Relaxed structures: TiAl2

In TiAl2, one Ti atom in 8 was replaced by W or Bi. All runs used one cell of 24 atoms, in which the atoms and the lattice relaxed.

TiAl2 (I41/amd), relaxed in HSEsol:
{"group": "I4_1/amd", "origin": 2, "cell": {"a": 3.922, "c": 23.995}, "sites": [["Al", "8e", 0, 0.25, 0.1251], ["Al", "8e", 0, 0.25, 0.7883], ["Ti", "8e", 0, 0.25, 0.2968]]}

W substituting for Ti in TiAl2 (I41/amd), 1 in 8, relaxed in r2SCAN:
24
Lattice="-3.9363 -3.9371 0 -3.9364 3.9373 0 1.9682 -1.9686 -12.0574" pbc="T T T"
Ti -1.968 -1.969 -10.189
Ti -1.968 1.969 -10.184
Al -3.936 0 -9.984
Al 0 0 -9.984
Al -3.938 -1.97 -8.112
Al 0.001 -1.967 -8.112
Ti -1.964 -3.934 -7.909
Ti -1.972 -0.003 -7.909
Al -1.968 -1.969 -6.018
Al -3.936 0 -6.024
Al 0 0 -6.033
Al -1.968 1.969 -6.019
Ti -5.906 0.001 -4.135
Ti -1.967 -0.001 -4.135
Al -3.937 -1.971 -3.931
Al -3.936 1.971 -3.931
Al -1.968 -1.969 -2.09
Al -1.968 1.969 -2.089
Ti -3.936 0 -1.886
W 0 0 -1.847
Al -3.936 -1.973 -0.015
Al -5.907 0 -0.011
Al -1.966 0 -0.011
Al -3.937 1.973 -0.015

W substituting for Ti in TiAl2 (I41/amd), 1 in 8, relaxed in PBEsol:
24
Lattice="-3.9217 -3.9233 0 -3.9219 3.9235 0 1.9609 -1.9618 -12.0371" pbc="T T T"
Ti -1.961 -1.962 -10.173
Ti -1.961 1.962 -10.168
Al -3.922 0 -9.962
Al 0 0 -9.962
Al -3.923 -1.964 -8.101
Al 0.001 -1.96 -8.101
Ti -1.957 -3.92 -7.895
Ti -1.965 -0.003 -7.895
Al -1.961 -1.962 -6.007
Al -3.922 0 -6.017
Al 0 0 -6.025
Al -1.961 1.962 -6.007
Ti -5.883 0.001 -4.13
Ti -1.961 -0.001 -4.13
Al -3.922 -1.965 -3.923
Al -3.921 1.965 -3.923
Al -1.961 -1.962 -2.091
Al -1.961 1.962 -2.091
Ti -3.922 0 -1.883
W 0 0 -1.843
Al -3.921 -1.965 -0.015
Al -5.884 0 -0.008
Al -1.96 0 -0.008
Al -3.922 1.965 -0.015

W substituting for Ti in TiAl2 (I41/amd), 1 in 8, relaxed in HSE06:
24
Lattice="-3.9358 -3.9315 0 -3.936 3.9317 0 1.968 -1.9659 -12.0454" pbc="T T T"
Ti -1.968 -1.966 -10.175
Ti -1.968 1.966 -10.17
Al -3.936 0 -9.966
Al 0 0 -9.966
Al -3.937 -1.967 -8.111
Al 0.002 -1.964 -8.111
Ti -1.965 -3.928 -7.906
Ti -1.971 -0.004 -7.906
Al -1.968 -1.966 -6.016
Al -3.936 0 -6.019
Al 0 0 -6.027
Al -1.968 1.966 -6.016
Ti -5.901 0.001 -4.137
Ti -1.971 -0.001 -4.137
Al -3.937 -1.97 -3.92
Al -3.935 1.97 -3.92
Al -1.968 -1.966 -2.099
Al -1.968 1.966 -2.099
Ti -3.936 0 -1.882
W 0 0 -1.832
Al -3.935 -1.973 -0.01
Al -5.903 0 -0.009
Al -1.969 0 -0.009
Al -3.937 1.973 -0.01

W substituting for Ti in TiAl2 (I41/amd), 1 in 8, relaxed in HSEsol:
24
Lattice="-3.9116 -3.9078 0 -3.9118 3.908 0 1.9559 -1.954 -11.9788" pbc="T T T"
Ti -1.956 -1.954 -10.118
Ti -1.956 1.954 -10.114
Al -3.912 0 -9.911
Al 0 0 -9.91
Al -3.913 -1.955 -8.066
Al 0.001 -1.953 -8.066
Ti -1.953 -3.904 -7.863
Ti -1.958 -0.004 -7.863
Al -1.956 -1.954 -5.982
Al -3.912 0 -5.988
Al 0 0 -5.993
Al -1.956 1.954 -5.983
Ti -5.862 0.001 -4.113
Ti -1.961 -0.001 -4.113
Al -3.912 -1.959 -3.9
Al -3.911 1.959 -3.9
Al -1.956 -1.954 -2.087
Al -1.956 1.954 -2.087
Ti -3.912 0 -1.873
W 0 0 -1.826
Al -3.911 -1.96 -0.009
Al -5.867 0 -0.008
Al -1.957 0 -0.008
Al -3.912 1.96 -0.009

Bi substituting for Ti in TiAl2 (I41/amd), 1 in 8, relaxed in r2SCAN:
24
Lattice="-4.0095 -3.979 0 -4.0061 3.9756 0 2.0031 -1.9878 -12.3545" pbc="T T T"
Al -2.004 -3.976 -12.257
Al -2.005 -0.003 -12.257
Al -3.964 -1.991 -12.223
Al -0.045 -1.988 -12.223
Ti -2.003 1.988 -10.382
Ti -2.005 -1.989 -10.275
Al -4.008 -0.002 -10.169
Al 0 0 -10.173
Al -4.017 -1.992 -8.294
Al 0.007 -1.987 -8.294
Ti -2.011 -3.974 -8.1
Ti -1.998 -0.005 -8.1
Al -2.005 -1.989 -6.218
Al -4.008 -0.002 -6.249
Al 0 0 -6.206
Al -2.003 1.988 -6.222
Ti -5.988 0 -4.322
Ti -2.027 -0.003 -4.322
Al -4.009 -1.867 -4.178
Al -4.006 1.863 -4.178
Bi 0 0 -2.262
Al -2.005 -1.989 -2.098
Al -2.003 1.988 -2.099
Ti -4.008 -0.002 -1.859

Bi substituting for Ti in TiAl2 (I41/amd), 1 in 8, relaxed in PBEsol:
24
Lattice="-3.9963 -3.9663 0 -3.9935 3.9635 0 1.9967 -1.9817 -12.3317" pbc="T T T"
Al -1.997 -3.964 -12.234
Al -3.955 -1.985 -12.197
Al -0.042 -1.982 -12.197
Al -1.999 -0.002 -12.234
Ti -1.997 1.982 -10.363
Ti -1.998 -1.983 -10.253
Al -3.995 -0.001 -10.143
Al 0 0 -10.147
Al -4.006 -1.986 -8.283
Al 0.009 -1.981 -8.283
Ti -2.005 -3.959 -8.085
Ti -1.991 -0.008 -8.085
Al -1.998 -1.983 -6.205
Al -3.995 -0.001 -6.243
Al 0 0 -6.196
Al -1.997 1.982 -6.21
Ti -5.972 0.001 -4.321
Ti -2.018 -0.004 -4.321
Al -3.997 -1.853 -4.167
Al -3.993 1.85 -4.167
Bi 0 0 -2.262
Al -1.998 -1.983 -2.102
Al -1.997 1.982 -2.103
Ti -3.995 -0.001 -1.844

Bi substituting for Ti in TiAl2 (I41/amd), 1 in 8, relaxed in HSE06:
24
Lattice="-4.0081 -3.9776 0 -4.0046 3.974 0 2.0023 -1.987 -12.3515" pbc="T T T"
Al -2.004 -3.972 -12.245
Al -3.959 -1.989 -12.214
Al -0.049 -1.989 -12.214
Al -2.004 -0.005 -12.245
Ti -2.002 1.987 -10.388
Ti -2.004 -1.989 -10.255
Al -4.006 -0.002 -10.155
Al 0 0 -10.162
Al -4.017 -1.992 -8.3
Al 0.009 -1.986 -8.3
Ti -2.008 -3.971 -8.099
Ti -2 -0.007 -8.099
Al -2.004 -1.989 -6.22
Al -4.006 -0.002 -6.25
Al 0 0 -6.21
Al -2.002 1.987 -6.224
Ti -5.984 -0.001 -4.325
Ti -2.029 -0.002 -4.325
Al -4.008 -1.861 -4.171
Al -4.005 1.857 -4.171
Bi 0 0 -2.282
Al -2.004 -1.989 -2.105
Al -2.002 1.987 -2.107
Ti -4.006 -0.002 -1.856

Bi substituting for Ti in TiAl2 (I41/amd), 1 in 8, relaxed in HSEsol:
24
Lattice="-3.9821 -3.952 0 -3.9792 3.949 0 1.9896 -1.9745 -12.2803" pbc="T T T"
Al -1.987 -3.948 -12.176
Al -1.995 -0.004 -12.176
Al -3.935 -1.979 -12.145
Al -0.047 -1.973 -12.145
Ti -1.99 1.975 -10.325
Ti -1.991 -1.976 -10.197
Al -3.981 -0.002 -10.097
Al 0 0 -10.103
Al -3.991 -1.979 -8.252
Al 0.009 -1.973 -8.252
Ti -1.995 -3.945 -8.053
Ti -1.987 -0.007 -8.053
Al -1.991 -1.976 -6.184
Al -3.981 -0.001 -6.213
Al 0 0 -6.173
Al -1.99 1.975 -6.188
Ti -5.947 -0.001 -4.299
Ti -2.014 -0.002 -4.299
Al -3.982 -1.845 -4.144
Al -3.979 1.842 -4.144
Bi 0 0 -2.272
Al -1.991 -1.976 -2.094
Al -1.99 1.975 -2.095
Ti -3.981 -0.002 -1.845
